Relaxed structures from a DFT study of Ta on Hf's site in HfO2 (P42/nmc)

They can include metastable forms and reference structures, such as a clean host or a free molecule. Learned potentials proposed many of the starting structures, and made any amorphous part.

A periodic cell (19 Hf, 40 O and 1 Ta atoms, charge +1), relaxed in DD-RSH-CAM:
60
Lattice="3.5764 7.1528 -5.2019 3.5764 7.1528 5.2019 7.1528 -3.5764 -5.2019" pbc="T T T"
O 9.857 2.741 -8.073
O 8.028 4.448 -7.536
Hf 6.243 4.456 -6.535
Hf 9.821 4.461 -6.492
O 6.242 2.7 -5.462
O 9.859 2.664 -5.461
O 6.242 6.229 -5.502
O 13.389 9.855 -5.472
O 9.848 6.253 -5.444
O 4.392 4.45 -4.96
O 8.011 0.903 -4.949
O 8.086 4.46 -4.949
O 8.031 8.041 -4.893
O 11.689 8.023 -4.937
Hf 8.051 -0.87 -3.912
Hf 4.496 2.677 -3.899
Hf 8.048 2.681 -3.9
Hf 4.476 6.229 -3.925
Hf 8.044 6.233 -3.91
Hf 11.596 6.253 -3.877
Hf 11.624 9.834 -3.904
Hf 8.043 9.863 -3.923
O 9.829 2.646 -2.859
O 2.691 2.665 -2.914
O 6.268 2.718 -2.859
O 6.26 6.269 -2.904
O 6.259 9.821 -2.906
O 9.816 9.772 -2.872
O 6.282 -0.973 -2.846
O 9.815 6.335 -2.846
O 4.476 4.481 -2.361
O 8.046 11.611 -2.361
O 4.499 0.871 -2.304
O 8.032 0.876 -2.346
O 8.067 4.485 -2.346
O 11.647 8.066 -2.335
O 4.565 8.041 -2.229
O 7.956 8.048 -2.23
Hf 2.685 0.892 -1.303
Hf 6.274 0.873 -1.277
Hf 2.702 4.482 -1.332
Hf 6.27 4.454 -1.315
Hf 9.825 4.487 -1.275
Ta 6.261 8.045 -1.305
Hf 9.851 8.055 -1.289
Hf 6.254 11.636 -1.317
O 6.263 6.352 -0.375
O 6.264 9.739 -0.375
O 2.705 2.708 -0.301
O 6.287 2.657 -0.271
O 9.83 6.259 -0.244
O 4.553 4.488 0.241
O 0.913 0.897 0.31
O 7.985 4.491 0.266
O 4.487 8.046 0.3
O 8.042 8.043 0.3
Hf 4.448 6.257 1.306
Hf 8.078 6.261 1.324
O 6.255 6.276 2.288
O 4.446 8.068 2.898

A periodic cell (19 Hf, 40 O and 1 Ta atoms, net moment 1 μB), relaxed in DD-RSH-CAM:
60
Lattice="3.5764 7.1528 -5.2019 3.5764 7.1528 5.2019 7.1528 -3.5764 -5.2019" pbc="T T T"
O 9.822 2.686 -8.079
O 8.053 4.488 -7.53
Hf 6.266 4.459 -6.513
Hf 9.858 4.472 -6.489
O 6.248 2.692 -5.479
O 9.853 2.669 -5.479
O 6.288 6.244 -5.49
O 9.811 6.283 -5.47
O 13.387 9.852 -5.472
O 8.024 0.907 -4.934
O 4.454 4.485 -4.933
O 8.075 4.455 -4.934
O 11.682 8.015 -4.931
O 8.011 8.062 -4.915
Hf 8.064 -0.882 -3.948
Hf 4.46 2.675 -3.938
Hf 8.048 2.681 -3.872
Hf 8.032 6.244 -3.948
Hf 4.483 6.257 -3.871
Hf 11.586 6.263 -3.859
Hf 8.037 9.834 -3.871
Hf 11.625 9.834 -3.923
O 6.309 -0.948 -2.863
O 2.684 2.647 -2.898
O 6.243 2.7 -2.878
O 9.854 2.661 -2.878
O 6.296 6.194 -2.875
O 9.787 6.311 -2.862
O 9.851 9.827 -2.878
O 6.224 9.895 -2.875
O 4.494 0.864 -2.323
O 8.036 0.933 -2.328
O 8.063 4.428 -2.328
O 4.455 4.468 -2.334
O 4.519 7.934 -2.297
O 11.621 8.025 -2.328
O 8.003 8.155 -2.298
O 8.067 11.621 -2.334
Hf 2.684 0.893 -1.308
Hf 6.269 0.907 -1.303
Hf 2.679 4.479 -1.311
Hf 6.251 4.471 -1.311
Hf 9.829 4.455 -1.302
Ta 6.261 8.046 -1.295
Hf 9.817 8.043 -1.287
Hf 6.271 11.621 -1.311
O 2.66 2.694 -0.287
O 6.29 2.663 -0.27
O 9.866 6.232 -0.268
O 6.144 6.299 -0.313
O 6.38 9.792 -0.314
O 0.935 0.876 0.287
O 4.492 4.453 0.269
O 7.994 4.5 0.27
O 8.105 8 0.272
O 4.417 8.091 0.272
Hf 4.485 6.262 1.264
Hf 8.087 6.252 1.343
O 6.26 6.291 2.303
O 4.452 8.074 2.879

A periodic cell (19 Hf, 40 O and 1 Ta atoms, charge -2, net moment 1 μB), relaxed in DD-RSH-CAM:
60
Lattice="3.5764 7.1528 -5.2019 3.5764 7.1528 5.2019 7.1528 -3.5764 -5.2019" pbc="T T T"
O 9.88 2.773 -8.166
O 7.999 4.358 -7.533
Hf 9.859 4.444 -6.616
Hf 6.286 4.521 -6.38
O 9.512 2.692 -5.611
O 9.794 6.267 -5.557
O 6.386 2.652 -5.515
O 13.515 9.812 -5.542
O 6.26 6.378 -5.447
O 11.593 8.051 -4.97
O 8.056 0.804 -4.913
O 7.953 4.554 -4.897
O 8.109 8.089 -4.902
O 4.726 4.479 -4.806
Hf 11.764 6.106 -4.063
Hf 8.038 2.688 -4.003
Hf 8.057 -0.924 -3.881
Hf 4.55 6.28 -3.889
Hf 8.103 6.31 -3.859
Hf 7.979 9.878 -3.858
Hf 4.407 2.691 -3.841
Hf 11.587 9.812 -3.827
O 9.856 2.61 -2.968
O 6.246 -1.019 -2.936
O 6.249 2.787 -2.885
O 6.311 6.048 -2.897
O 9.919 6.293 -2.92
O 9.756 9.761 -2.898
O 6.218 9.986 -2.821
O 2.64 2.78 -2.75
O 7.95 0.941 -2.361
O 4.498 0.957 -2.324
O 8.14 4.43 -2.328
O 4.591 8.003 -2.347
O 7.927 8.029 -2.285
O 11.623 8.216 -2.311
O 8.089 11.665 -2.256
O 4.426 4.495 -2.238
Hf 6.307 4.48 -1.406
Hf 9.768 8.062 -1.372
Hf 6.188 11.696 -1.423
Hf 2.707 0.929 -1.332
Hf 9.874 4.471 -1.29
Hf 6.255 0.96 -1.213
Hf 2.625 4.453 -1.24
Ta 6.157 8.127 -0.93
O 6.237 2.751 -0.259
O 9.785 6.255 -0.332
O 2.703 2.637 -0.204
O 6.26 6.214 -0.193
O 6.427 10.05 -0.183
O 0.864 0.926 0.24
O 4.162 7.897 0.155
O 8.098 4.448 0.265
O 8.16 8.076 0.265
O 4.325 4.528 0.358
Hf 8.062 6.25 1.232
Hf 4.618 6.281 1.38
O 6.365 6.206 2.428
O 4.504 7.996 2.822

A periodic cell (19 Hf, 40 O and 1 Ta atoms, charge -3), relaxed in DD-RSH-CAM:
60
Lattice="3.5764 7.1528 -5.2019 3.5764 7.1528 5.2019 7.1528 -3.5764 -5.2019" pbc="T T T"
O 9.89 2.712 -8.182
O 8.051 4.357 -7.509
Hf 9.901 4.458 -6.583
Hf 6.3 4.507 -6.382
O 9.445 2.675 -5.649
O 13.527 9.824 -5.555
O 6.377 2.628 -5.517
O 9.732 6.27 -5.518
O 6.257 6.393 -5.463
O 11.612 8.09 -5.033
O 8.038 0.778 -4.938
O 7.919 4.543 -4.867
O 8.098 8.089 -4.911
O 4.846 4.5 -4.751
Hf 11.824 6.101 -4.235
Hf 8.023 2.673 -4.01
Hf 8.057 -0.913 -3.867
Hf 4.585 6.289 -3.892
Hf 8.127 6.304 -3.857
Hf 4.43 2.713 -3.832
Hf 7.991 9.842 -3.849
Hf 11.603 9.831 -3.818
O 9.831 2.591 -2.983
O 6.257 -1.005 -2.91
O 6.258 2.788 -2.87
O 6.342 6.034 -2.896
O 9.907 6.244 -2.883
O 9.768 9.87 -2.895
O 2.641 2.768 -2.77
O 6.21 9.962 -2.801
O 7.926 0.958 -2.417
O 4.577 7.935 -2.376
O 4.499 0.952 -2.328
O 8.14 4.402 -2.296
O 7.976 8.085 -2.334
O 11.582 8.238 -2.328
O 4.432 4.494 -2.209
O 8.071 11.71 -2.211
Hf 6.313 4.511 -1.375
Hf 9.76 8.042 -1.368
Hf 6.134 11.691 -1.418
Hf 2.713 0.943 -1.326
Hf 2.6 4.458 -1.276
Hf 9.907 4.483 -1.333
Hf 6.252 0.957 -1.228
Ta 6.023 8.241 -0.893
O 6.202 2.741 -0.268
O 9.751 6.246 -0.316
O 2.7 2.646 -0.207
O 6.235 6.271 -0.184
O 6.635 10.125 -0.196
O 0.859 0.946 0.24
O 4.097 7.774 0.202
O 8.037 4.453 0.279
O 8.121 8.07 0.283
O 4.312 4.508 0.376
Hf 8.067 6.255 1.233
Hf 4.611 6.215 1.422
O 6.39 6.19 2.419
O 4.531 7.936 2.831

A periodic cell (19 Hf, 40 O and 1 Ta atoms, charge -1), relaxed in DD-RSH-CAM:
60
Lattice="3.5764 7.1528 -5.2019 3.5764 7.1528 5.2019 7.1528 -3.5764 -5.2019" pbc="T T T"
O 9.756 2.327 -8.376
O 8.096 4.399 -7.593
Hf 6.242 4.466 -6.497
Hf 9.809 4.701 -6.38
O 9.593 2.733 -5.73
O 13.628 9.771 -5.734
O 6.389 2.706 -5.509
O 6.15 6.236 -5.474
O 9.687 6.476 -5.328
O 7.966 0.84 -4.984
O 4.509 4.35 -4.973
O 8.022 4.599 -4.953
O 11.725 8.039 -5.025
O 7.698 8.103 -4.643
Hf 8.076 2.7 -4.059
Hf 4.415 6.221 -4.037
Hf 7.997 9.999 -3.993
Hf 8.04 -0.862 -3.897
Hf 11.55 6.284 -3.872
Hf 4.486 2.645 -3.752
Hf 11.46 9.789 -3.846
Hf 7.981 6.312 -3.748
O 9.87 3.049 -3.165
O 2.607 2.773 -2.88
O 6.263 -0.823 -2.767
O 6.374 2.738 -2.837
O 6.132 6.219 -2.821
O 9.828 6.239 -2.806
O 6.283 9.724 -2.824
O 9.69 9.872 -2.839
O 8.22 1.037 -2.481
O 4.265 7.758 -2.41
O 11.455 8.05 -2.396
O 7.977 11.711 -2.4
O 4.468 4.369 -2.321
O 8.015 4.601 -2.3
O 4.512 1.141 -2.063
O 7.9 7.862 -2.015
Hf 2.584 4.538 -1.476
Hf 6.463 0.946 -1.408
Hf 9.863 4.391 -1.438
Ta 5.941 8.11 -1.4
Hf 6.236 4.531 -1.31
Hf 6.271 11.331 -1.205
Hf 2.723 0.951 -1.135
Hf 9.724 7.971 -1.149
O 6.176 2.622 -0.214
O 2.696 2.836 -0.241
O 9.835 6.1 -0.206
O 6.301 6.426 -0.208
O 6.559 9.572 -0.164
O 7.958 4.37 0.232
O 4.542 4.632 0.223
O 4.364 8.066 0.216
O 0.995 0.945 0.293
O 8.487 7.992 0.612
Hf 8.098 6.128 1.252
Hf 4.612 6.332 1.376
O 6.381 6.271 2.391
O 4.571 8.082 2.85

A periodic cell (19 Hf, 40 O and 1 Ta atoms, charge -2, net moment 1 μB), relaxed in DD-RSH-CAM:
60
Lattice="3.5764 7.1528 -5.2019 3.5764 7.1528 5.2019 7.1528 -3.5764 -5.2019" pbc="T T T"
O 9.757 2.264 -8.414
O 8.096 4.382 -7.615
Hf 6.255 4.47 -6.481
Hf 9.796 4.718 -6.392
O 9.529 2.731 -5.779
O 13.673 9.786 -5.761
O 6.416 2.688 -5.531
O 6.144 6.248 -5.467
O 9.658 6.487 -5.326
O 4.528 4.343 -4.97
O 8.002 4.601 -4.963
O 11.71 8.067 -5.035
O 7.948 0.773 -4.947
O 7.677 8.104 -4.613
Hf 8.074 2.656 -4.088
Hf 4.401 6.265 -4.072
Hf 11.588 6.271 -3.945
Hf 11.442 9.78 -3.82
Hf 8.062 -0.935 -3.721
Hf 4.454 2.648 -3.718
Hf 7.98 6.308 -3.734
O 9.866 3.062 -3.205
O 6.38 2.729 -2.858
O 6.199 -0.765 -2.762
O 2.576 2.758 -2.829
O 6.09 6.198 -2.816
O 9.861 6.201 -2.842
O 6.358 9.789 -2.782
O 9.667 9.883 -2.832
O 8.249 1.085 -2.475
O 4.163 7.819 -2.536
O 11.436 8.053 -2.389
O 8.001 11.769 -2.394
O 4.456 4.318 -2.292
O 8.004 4.627 -2.297
O 4.515 1.206 -2.03
O 7.918 7.787 -2.008
Hf 9.864 4.408 -1.474
Hf 2.569 4.518 -1.465
Hf 6.478 0.95 -1.416
Ta 5.948 8.11 -1.424
Hf 6.225 4.547 -1.31
Hf 6.288 11.358 -1.195
Hf 2.721 0.972 -1.136
Hf 9.732 7.943 -1.13
O 6.154 2.627 -0.208
O 2.742 2.842 -0.23
O 9.755 6.08 -0.227
O 6.351 6.368 -0.176
O 6.448 9.633 -0.079
O 0.997 0.984 0.243
O 7.973 4.316 0.218
O 4.517 4.664 0.218
O 4.331 8.034 0.181
O 8.449 8.014 0.611
Hf 4.425 2.865 1.176
Hf 8.084 6.109 1.195
Hf 4.641 6.342 1.399
O 6.418 6.293 2.413
O 4.584 8.052 2.82

A periodic cell (20 Hf and 40 O atoms), relaxed in DD-RSH-CAM:
60
Lattice="3.5764 7.1528 -5.2019 3.5764 7.1528 5.2019 7.1528 -3.5764 -5.2019" pbc="T T T"
O 9.849 2.642 -8.084
O 8.069 4.446 -7.534
Hf 6.264 4.47 -6.522
Hf 9.842 4.471 -6.485
O 6.288 2.688 -5.482
O 9.805 2.679 -5.482
O 6.235 6.256 -5.48
O 9.87 6.261 -5.485
O 13.439 9.842 -5.483
O 8.047 0.877 -4.937
O 4.465 4.455 -4.925
O 8.043 4.492 -4.938
O 8.044 8.034 -4.928
O 11.632 8.066 -4.931
Hf 8.06 -0.891 -3.884
Hf 4.461 2.686 -3.871
Hf 8.045 2.686 -3.928
Hf 4.465 6.265 -3.936
Hf 8.03 6.262 -3.884
Hf 11.612 6.264 -3.93
Hf 8.05 9.834 -3.932
Hf 11.623 9.837 -3.884
O 6.254 -0.871 -2.885
O 6.269 2.634 -2.882
O 2.658 2.686 -2.877
O 9.822 2.708 -2.88
O 9.837 6.217 -2.887
O 6.232 6.261 -2.874
O 6.282 9.814 -2.874
O 9.821 9.854 -2.881
O 4.46 0.908 -2.325
O 8.066 0.873 -2.334
O 4.481 4.416 -2.322
O 8.025 4.471 -2.336
O 8.055 8.016 -2.33
O 11.601 8.049 -2.333
O 4.46 8.06 -2.331
O 8.036 11.655 -2.324
Hf 2.681 0.899 -1.296
Hf 6.266 0.895 -1.326
Hf 2.676 4.476 -1.319
Hf 6.255 4.474 -1.291
Hf 9.825 4.474 -1.325
Hf 6.258 8.049 -1.305
Hf 9.827 8.053 -1.284
Hf 6.26 11.624 -1.292
O 2.704 2.688 -0.276
O 6.234 2.678 -0.28
O 6.284 6.262 -0.276
O 9.799 6.259 -0.284
O 6.237 9.834 -0.274
O 0.895 0.911 0.274
O 4.477 4.488 0.276
O 8.039 4.454 0.27
O 4.47 8.029 0.27
O 8.046 8.067 0.27
Hf 4.478 6.258 1.331
Hf 8.057 6.259 1.272
O 6.28 6.232 2.323
O 4.479 8.012 2.878

A periodic cell (19 Hf, 40 O and 1 Ta atoms, charge -1, net moment 2 μB), relaxed in HSE06:
60
Lattice="3.5764 7.1528 -5.2019 3.5764 7.1528 5.2019 7.1528 -3.5764 -5.2019" pbc="T T T"
O 9.839 2.588 -8.087
O 8.089 4.454 -7.526
Hf 6.286 4.496 -6.493
Hf 9.868 4.487 -6.485
O 6.318 2.698 -5.501
O 9.756 2.692 -5.503
O 9.873 6.287 -5.513
O 13.447 9.842 -5.48
O 6.227 6.289 -5.43
O 8.038 8.036 -4.968
O 8.042 0.872 -4.92
O 4.499 4.471 -4.883
O 8.025 4.52 -4.919
O 11.604 8.082 -4.925
Hf 8.074 -0.891 -3.859
Hf 4.409 2.698 -3.856
Hf 8.036 2.697 -3.929
Hf 4.457 6.314 -3.929
Hf 7.993 6.287 -3.86
Hf 11.601 6.265 -3.943
Hf 8.037 9.812 -3.918
Hf 11.616 9.848 -3.873
O 6.249 -0.814 -2.904
O 6.255 2.613 -2.904
O 9.816 2.74 -2.902
O 9.818 6.165 -2.913
O 9.815 9.914 -2.88
O 2.619 2.689 -2.82
O 6.213 6.21 -2.813
O 6.277 9.884 -2.814
O 4.432 0.929 -2.352
O 8.077 8.04 -2.424
O 4.416 8.052 -2.427
O 8.073 0.904 -2.311
O 4.452 4.367 -2.269
O 7.995 4.453 -2.312
O 11.559 8.046 -2.328
O 8.047 11.706 -2.277
Hf 6.249 0.929 -1.351
Hf 2.67 0.911 -1.289
Hf 2.633 4.472 -1.294
Hf 6.227 4.514 -1.262
Hf 9.818 4.462 -1.347
Ta 6.246 8.058 -1.296
Hf 9.78 8.061 -1.283
Hf 6.271 11.603 -1.261
O 6.211 2.696 -0.275
O 9.77 6.255 -0.316
O 2.695 2.681 -0.226
O 6.263 6.243 -0.164
O 6.247 9.872 -0.164
O 0.877 0.937 0.235
O 4.415 8.034 0.238
O 8.084 8.084 0.236
O 4.424 4.494 0.316
O 8.057 4.455 0.28
Hf 8.044 6.283 1.25
Hf 4.503 6.27 1.35
O 6.299 6.242 2.38
O 4.486 8.001 2.855

A periodic cell (19 Hf, 40 O and 1 Ta atoms, charge -1, net moment 2 μB), relaxed in DD-RSH-CAM:
60
Lattice="3.5764 7.1528 -5.2019 3.5764 7.1528 5.2019 7.1528 -3.5764 -5.2019" pbc="T T T"
O 9.842 2.582 -8.091
O 8.094 4.447 -7.523
Hf 6.288 4.503 -6.502
Hf 9.87 4.49 -6.483
O 6.325 2.707 -5.502
O 9.739 2.694 -5.512
O 9.895 6.292 -5.528
O 13.458 9.843 -5.487
O 6.22 6.291 -5.433
O 8.04 8.037 -4.96
O 8.037 0.872 -4.913
O 4.489 4.469 -4.874
O 8.027 4.529 -4.92
O 11.613 8.091 -4.918
Hf 11.601 6.266 -3.954
Hf 8.074 -0.888 -3.851
Hf 8.036 2.706 -3.934
Hf 4.455 6.318 -3.936
Hf 7.992 6.289 -3.854
Hf 8.039 9.817 -3.914
Hf 11.615 9.851 -3.871
Hf 4.404 2.7 -3.849
O 6.242 -0.809 -2.916
O 6.256 2.607 -2.908
O 9.815 2.744 -2.908
O 9.823 6.145 -2.927
O 9.814 9.92 -2.882
O 2.615 2.691 -2.817
O 6.21 6.207 -2.819
O 6.28 9.879 -2.816
O 8.084 8.031 -2.419
O 4.418 8.056 -2.424
O 4.429 0.937 -2.346
O 8.074 0.894 -2.305
O 4.452 4.359 -2.261
O 7.992 4.45 -2.315
O 11.554 8.045 -2.322
O 8.044 11.706 -2.268
Hf 6.251 0.931 -1.359
Hf 9.818 4.465 -1.352
Hf 2.67 0.917 -1.285
Hf 2.632 4.471 -1.295
Hf 6.227 4.51 -1.262
Ta 6.248 8.053 -1.298
Hf 9.784 8.072 -1.271
Hf 6.268 11.599 -1.252
O 6.209 2.697 -0.278
O 9.765 6.26 -0.327
O 2.691 2.682 -0.224
O 6.265 6.236 -0.167
O 6.234 9.872 -0.158
O 0.875 0.943 0.238
O 4.41 8.024 0.245
O 8.079 8.086 0.237
O 4.416 4.496 0.323
O 8.065 4.451 0.278
Hf 8.045 6.277 1.241
Hf 4.509 6.266 1.357
O 6.306 6.23 2.376
O 4.493 7.99 2.862
